Relaxed structures: Ca2SnS4

One point defect at a time was put into Ca2SnS4: S vacancy (site 3 of 3); Sn-on-Ca antisite (8-fold site); Ca vacancy (5-fold site). The perfect cell has 28 atoms. Its lattice was held, and the atoms relaxed.

Ca2SnS4 (Ama2), relaxed in HSE06 (our DFT code):
{"group": "Ama2", "cell": {"a": 9.726, "b": 10.182, "c": 7.008}, "sites": [["Ca", "4a", 0, 0, 0.9973], ["Ca", "4b", 0.25, 0.312, 0.042], ["S", "4b", 0.25, 0.0593, 0.7662], ["S", "4b", 0.25, 0.4357, 0.6952], ["S", "8c", 0.0548, 0.2384, 0.3252], ["Sn", "4b", 0.25, 0.2269, 0.5301]]}

Ca2SnS4 (Ama2), relaxed in PBEsol (our DFT code):
{"group": "Ama2", "cell": {"a": 9.643, "b": 9.938, "c": 6.912}, "sites": [["Ca", "4a", 0, 0, 0.0029], ["Ca", "4b", 0.25, 0.3068, 0.0397], ["S", "4b", 0.25, 0.055, 0.7745], ["S", "4b", 0.25, 0.4378, 0.6956], ["S", "8c", 0.0507, 0.2339, 0.3207], ["Sn", "4b", 0.25, 0.2224, 0.5272]]}

Ca2SnS4 (Ama2), relaxed in r2SCAN (our DFT code):
{"group": "Ama2", "cell": {"a": 9.723, "b": 10.142, "c": 7.009}, "sites": [["Ca", "4a", 0, 0, 0], ["Ca", "4b", 0.25, 0.3104, 0.0411], ["S", "4b", 0.25, 0.0574, 0.7669], ["S", "4b", 0.25, 0.4354, 0.6952], ["S", "8c", 0.0537, 0.2361, 0.3245], ["Sn", "4b", 0.25, 0.2252, 0.5291]]}

Ca2SnS4 (Ama2), relaxed in LDA (CP2K):
{"group": "Ama2", "cell": {"a": 9.548, "b": 9.841, "c": 6.86}, "sites": [["Ca", "4a", 0, 0, 0.0043], ["Ca", "4b", 0.25, 0.308, 0.0399], ["S", "4b", 0.25, 0.054, 0.7761], ["S", "4b", 0.25, 0.4347, 0.6926], ["S", "8c", 0.0505, 0.2303, 0.3212], ["Sn", "4b", 0.25, 0.2186, 0.526]]}

A neutral S vacancy (site 3 of 3) in Ca2SnS4 (Ama2), 28-atom cell, relaxed in HSE06 (our DFT code) (doubtful: the result may have an error that comes from the set-up or the analysis):
27
Lattice="0 0 -7.0079 -9.7258 0 0 0 10.1824 0" pbc="T T T"
Ca -9.685 0.042 -6.65
S -5.297 2.599 -6.045
S -4.312 7.474 -5.901
S -0.57 7.53 -5.616
S -9.019 2.586 -5.533
S -2.508 0.582 -5.37
S -7.181 9.416 -5.434
S -2.485 4.442 -4.923
S -7.252 5.731 -4.77
Ca -6.857 1.597 -3.962
Sn -2.504 2.328 -3.766
Ca -2.725 8.308 -3.785
Ca -9.659 4.82 -3.691
Sn -7.63 7.893 -3.474
Ca -4.907 5.236 -3.429
S -4.5 2.419 -2.436
S -5.337 7.91 -2.349
S -0.744 2.479 -2.189
S -2.306 5.758 -1.942
S -7.403 4.719 -1.682
S -7.485 0.731 -1.426
S -2.15 9.502 -1.385
Ca -2.734 3.256 -0.372
Ca -4.882 10.136 -0.277
Sn -7.354 2.841 -0.237
Sn -2.327 7.399 -0.219
Ca -6.841 7.019 -0.065

A neutral S vacancy (site 3 of 3) in Ca2SnS4 (Ama2), 28-atom cell, relaxed in PBEsol (our DFT code) (doubtful: the result may have an error that comes from the set-up or the analysis):
27
Lattice="0 0 -6.9124 -9.6429 0 0 0 9.9385 0" pbc="T T T"
Ca -9.591 0.032 -6.573
S -5.253 2.605 -5.879
S -4.327 7.275 -5.79
S -9.055 2.577 -5.504
S -0.53 7.32 -5.499
S -2.492 0.555 -5.374
S -7.12 9.262 -5.333
S -2.487 4.376 -4.857
S -7.197 5.575 -4.754
Ca -6.917 1.712 -3.842
Sn -2.476 2.244 -3.692
Ca -9.607 4.778 -3.68
Ca -2.706 8.075 -3.722
Ca -4.866 5.081 -3.421
Sn -7.561 7.727 -3.402
S -4.455 2.32 -2.32
S -5.248 7.71 -2.303
S -0.635 2.368 -2.189
S -2.275 5.567 -1.952
S -7.325 4.574 -1.798
S -7.388 0.632 -1.387
S -2.115 9.298 -1.371
Ca -2.606 3.089 -0.333
Sn -7.291 2.786 -0.222
Sn -2.322 7.183 -0.194
Ca -4.819 9.915 -0.246
Ca -6.823 6.89 -0.109

A neutral S vacancy (site 3 of 3) in Ca2SnS4 (Ama2), 28-atom cell, relaxed in r2SCAN (our DFT code) (doubtful: the result may have an error that comes from the set-up or the analysis):
27
Lattice="0 0 -7.009 -9.7227 0 0 0 10.1422 0" pbc="T T T"
Ca -9.679 0.041 -6.655
S -5.301 2.617 -6.024
S -4.322 7.433 -5.904
S -0.554 7.482 -5.619
S -9.052 2.596 -5.547
S -2.509 0.572 -5.383
S -7.179 9.403 -5.411
S -2.491 4.428 -4.925
S -7.249 5.711 -4.786
Ca -6.888 1.637 -3.941
Sn -2.495 2.308 -3.758
Ca -2.73 8.262 -3.787
Ca -9.664 4.829 -3.708
Sn -7.631 7.869 -3.461
Ca -4.907 5.204 -3.442
S -4.492 2.385 -2.415
S -5.326 7.882 -2.349
S -0.713 2.457 -2.196
S -2.301 5.717 -1.947
S -7.398 4.692 -1.71
S -7.474 0.707 -1.417
S -2.133 9.464 -1.397
Ca -2.708 3.217 -0.361
Ca -4.871 10.105 -0.272
Sn -7.357 2.833 -0.232
Sn -2.326 7.358 -0.218
Ca -6.861 7.011 -0.077

A neutral S vacancy (site 3 of 3) in Ca2SnS4 (Ama2), 28-atom cell, relaxed in LDA (CP2K) (doubtful: the result may have an error that comes from the set-up or the analysis):
27
Lattice="0 0 -6.8604 -9.5484 0 0 0 9.841 0" pbc="T T T"
Ca -9.497 0.034 -6.538
S -5.204 2.624 -5.815
S -4.289 7.171 -5.752
S -8.982 2.581 -5.486
S -0.526 7.229 -5.471
S -2.468 0.545 -5.343
S -7.055 9.19 -5.285
S -2.458 4.306 -4.798
S -7.135 5.545 -4.716
Ca -6.872 1.726 -3.79
Sn -2.444 2.19 -3.651
Ca -2.69 8.007 -3.702
Ca -9.517 4.751 -3.646
Ca -4.815 5.018 -3.414
Sn -7.49 7.681 -3.368
S -4.397 2.269 -2.291
S -5.198 7.644 -2.29
S -0.609 2.306 -2.184
S -2.257 5.5 -1.944
S -7.242 4.507 -1.819
S -7.298 0.641 -1.352
S -2.104 9.187 -1.349
Ca -2.556 3.067 -0.326
Sn -7.213 2.785 -0.208
Sn -2.302 7.085 -0.195
Ca -4.763 9.825 -0.235
Ca -6.781 6.824 -0.131

A neutral Sn-on-Ca antisite (8-fold site) in Ca2SnS4 (Ama2), 28-atom cell, relaxed in HSE06 (our DFT code):
28
Lattice="0 0 -7.0079 -9.7258 0 0 0 10.1824 0" pbc="T T T"
Sn 0 0 -6.992
Ca -4.863 0 -6.888
S -9.254 2.745 -5.883
S -0.471 7.438 -5.883
S -5.488 2.638 -5.655
S -4.237 7.545 -5.655
S -2.407 0.586 -5.345
S -7.319 9.596 -5.345
S -2.46 4.431 -4.894
S -7.266 5.751 -4.894
Ca -7.504 1.915 -3.795
Ca -2.222 8.267 -3.795
Sn -2.423 2.321 -3.718
Sn -7.303 7.862 -3.718
Ca 0 5.091 -3.577
Ca -4.863 5.091 -3.441
S -0.429 2.419 -2.403
S -9.297 7.764 -2.403
S -4.208 2.472 -2.163
S -5.518 7.711 -2.163
S -7.304 4.488 -1.876
S -2.422 5.694 -1.876
S -7.2 0.674 -1.377
S -2.526 9.509 -1.377
Ca -2.181 3.199 -0.318
Ca -7.545 6.984 -0.318
Sn -7.265 2.79 -0.217
Sn -2.461 7.393 -0.217

A neutral Sn-on-Ca antisite (8-fold site) in Ca2SnS4 (Ama2), 28-atom cell, relaxed in PBEsol (our DFT code):
28
Lattice="0 0 -6.9124 -9.6429 0 0 0 9.9385 0" pbc="T T T"
Ca -4.821 0 -6.852
S -9.193 2.714 -5.736
S -0.45 7.224 -5.736
S -5.364 2.634 -5.595
S -4.279 7.305 -5.595
S -2.407 0.534 -5.334
S -7.236 9.404 -5.334
S -2.425 4.345 -4.816
S -7.218 5.593 -4.816
Ca -7.364 1.928 -3.739
Ca -2.279 8.01 -3.739
Sn -2.413 2.214 -3.641
Sn -7.23 7.724 -3.641
Ca 0 4.969 -3.519
Ca -4.821 4.969 -3.445
S -0.422 2.296 -2.296
S -9.221 7.642 -2.296
S -4.261 2.354 -2.136
S -5.382 7.585 -2.136
S -7.243 4.433 -1.904
S -2.4 5.505 -1.904
S -7.15 0.64 -1.368
S -2.492 9.298 -1.368
Ca -2.243 3.036 -0.277
Ca -7.399 6.902 -0.277
Sn -7.213 2.774 -0.193
Sn -2.43 7.165 -0.193
Sn 0 0 -0.075

A neutral Sn-on-Ca antisite (8-fold site) in Ca2SnS4 (Ama2), 28-atom cell, relaxed in r2SCAN (our DFT code):
28
Lattice="0 0 -7.009 -9.7227 0 0 0 10.1422 0" pbc="T T T"
Sn 0 0 -6.986
Ca -4.861 0 -6.921
S -9.253 2.756 -5.87
S -0.47 7.387 -5.87
S -5.464 2.647 -5.666
S -4.259 7.496 -5.666
S -2.42 0.567 -5.347
S -7.303 9.575 -5.347
S -2.461 4.415 -4.897
S -7.261 5.727 -4.897
Ca -7.479 1.927 -3.791
Ca -2.243 8.215 -3.791
Sn -2.429 2.3 -3.711
Sn -7.294 7.842 -3.711
Ca 0 5.071 -3.585
Ca -4.861 5.071 -3.46
S -0.43 2.396 -2.394
S -9.292 7.746 -2.394
S -4.234 2.438 -2.167
S -5.488 7.704 -2.167
S -7.301 4.491 -1.881
S -2.422 5.651 -1.881
S -7.211 0.67 -1.379
S -2.511 9.472 -1.379
Ca -2.2 3.158 -0.309
Ca -7.523 6.984 -0.309
Sn -7.262 2.795 -0.212
Sn -2.461 7.348 -0.212

A neutral Sn-on-Ca antisite (8-fold site) in Ca2SnS4 (Ama2), 28-atom cell, relaxed in LDA (CP2K):
28
Lattice="0 0 -6.8604 -9.5484 0 0 0 9.841 0" pbc="T T T"
Ca -4.774 0 -6.814
S -9.106 2.738 -5.695
S -0.442 7.103 -5.695
S -5.312 2.645 -5.556
S -4.236 7.196 -5.556
S -2.397 0.514 -5.3
S -7.152 9.327 -5.3
S -2.409 4.266 -4.756
S -7.139 5.575 -4.756
Ca -7.299 1.896 -3.718
Ca -2.25 7.945 -3.718
Sn -2.397 2.148 -3.604
Sn -7.151 7.693 -3.604
Ca 0 4.92 -3.513
Ca -4.774 4.92 -3.421
S -0.418 2.235 -2.286
S -9.131 7.606 -2.286
S -4.222 2.292 -2.113
S -5.326 7.549 -2.113
S -7.176 4.405 -1.901
S -2.372 5.436 -1.901
S -7.087 0.673 -1.336
S -2.462 9.168 -1.336
Ca -2.215 3.016 -0.273
Ca -7.334 6.825 -0.273
Sn -7.144 2.795 -0.181
Sn -2.405 7.046 -0.181
Sn 0 0 -0.111
